Relaxed structures: Mg2CdZnS2O2

The amount of N in Mg2CdZnS2O2 was varied, by putting it in place of one O atom (next to 2 Mg) in cells of 32 and 16 atoms. In each cell the atoms and the lattice relaxed.

Mg2CdZnS2O2 (Pm), relaxed in r2SCAN (VASP):
{"group": "Pm", "cell": {"a": 5.88, "b": 3.707, "c": 6.268, "beta": 91.84}, "sites": [["Cd", "1a", 0.4612, 0, 0.1839], ["Mg", "1b", 0.0437, 0.5, 0.392], ["Mg", "1b", 0.5448, 0.5, 0.6257], ["O", "1b", 0.372, 0.5, 0.3575], ["O", "1b", 0.8765, 0.5, 0.6632], ["S", "1a", 0.3618, 0, 0.7942], ["S", "1a", 0.8951, 0, 0.1742], ["Zn", "1a", 0.9662, 0, 0.8092]]}

N substituting for O (next to 2 Mg) in Mg2CdZnS2O2 (Pm), 12.5% N, spin-polarized, relaxed in r2SCAN (VASP):
32
Lattice="-5.8333 0 6.1441 6.0231 0 6.314 5.9282 7.4384 0.0849" pbc="T T T"
Zn -0.182 0.014 1.214
S 2.154 3.691 1.377
O 5.231 5.583 2.177
Mg 3.367 1.86 2.38
Mg 3.276 5.596 2.361
Mg 0.199 1.86 3.862
Mg 6.252 5.59 3.884
O 2.261 5.624 4.015
N 2.229 1.86 4.093
O 8.189 5.534 4.1
Cd 2.862 3.754 5.03
Cd -3.167 0.016 5.07
Cd 8.79 7.404 5.115
S 5.423 3.725 5.232
S -0.621 3.755 5.153
S 5.307 7.403 5.237
Zn -0.049 3.738 7.403
S -3.679 0.028 7.521
S 2.278 3.733 7.466
Zn 5.841 3.705 7.528
Zn 5.879 7.419 7.487
S 8.206 7.425 7.551
O -0.541 1.86 8.306
O 5.286 1.86 8.415
O 5.326 5.575 8.406
Mg 3.33 1.86 8.568
Mg 3.371 5.562 8.59
Mg 0.423 1.86 10.037
Mg 6.347 5.568 10.113
O 2.357 1.86 10.244
Cd 2.856 3.703 11.384
S 5.518 7.433 11.461

N substituting for O (next to 2 Mg) in Mg2CdZnS2O2 (Pm), 12.5% N, spin-polarized, relaxed in PBEsol (VASP):
32
Lattice="-5.8448 0 6.0903 6.0598 0 6.2822 5.9523 7.3821 0.096" pbc="T T T"
Zn -0.191 0.016 1.186
S 2.133 3.665 1.379
O 5.263 5.54 2.158
Mg 3.391 1.846 2.368
Mg 3.311 5.545 2.364
Mg 0.24 1.846 3.806
Mg 6.305 5.557 3.858
O 2.289 5.572 4.019
N 2.253 1.846 4.067
O 8.241 5.501 4.115
Cd -3.154 0.012 5.048
Cd 2.888 0.002 5.017
Cd 2.888 3.689 5.017
S -0.632 3.718 5.112
S 5.432 3.705 5.2
S 5.32 7.355 5.208
Zn -0.037 3.71 7.339
S 2.281 3.713 7.43
Zn 5.916 7.363 7.435
S -3.712 0.026 7.469
Zn 5.869 3.675 7.468
S 8.233 7.36 7.525
O -0.523 1.846 8.229
O 5.321 1.846 8.344
O 5.371 5.534 8.344
Mg 3.367 1.846 8.524
Mg 3.419 5.528 8.55
Mg 0.453 1.846 9.962
Mg 6.413 5.516 10.044
O 2.388 1.846 10.203
Cd 2.905 3.679 11.33
S 5.539 7.368 11.386

N substituting for O (next to 2 Mg) in Mg2CdZnS2O2 (Pm), 25% N, spin-polarized, relaxed in r2SCAN (VASP):
16
Lattice="-5.9729 3.7375 -0.0629 5.9729 3.7375 0.0629 -0.0735 -3.7375 -6.1927" pbc="T T T"
S -3.861 0.037 -4.974
Zn -0.225 -0.026 -4.992
Zn -0.225 3.763 -4.992
S 2.112 -0.037 -4.911
O -0.812 -1.869 -4.092
O -0.72 1.869 -4.121
Mg -2.654 1.869 -3.923
Mg 3.195 1.869 -3.889
Mg 0.247 1.869 -2.393
Mg 0.128 5.606 -2.338
N -3.81 1.869 -2.233
O 2.188 1.869 -2.224
Cd -3.238 3.75 -1.234
Cd 2.735 3.725 -1.171
S -0.683 0.03 -1.057
S -0.683 3.708 -1.057

N substituting for O (next to 2 Mg) in Mg2CdZnS2O2 (Pm), 25% N, spin-polarized, relaxed in PBEsol (VASP):
16
Lattice="-5.9994 3.6675 -0.0989 5.9994 3.6675 0.0989 -0.1111 -3.6675 -6.1926" pbc="T T T"
S -3.943 0.026 -4.983
Zn -0.266 -0.017 -5.02
Zn -0.266 3.685 -5.02
S 2.057 -0.026 -4.884
O -0.846 -1.834 -4.13
O -0.749 1.834 -4.131
Mg -2.69 1.834 -3.939
Mg 3.197 1.834 -3.826
Mg 0.258 1.834 -2.406
Mg 0.162 5.501 -2.412
N -3.835 1.834 -2.274
O 2.197 1.834 -2.156
Cd -3.247 3.629 -1.215
S -0.707 0.013 -1.063
S -0.707 3.654 -1.063
Cd 2.752 3.706 -1.116
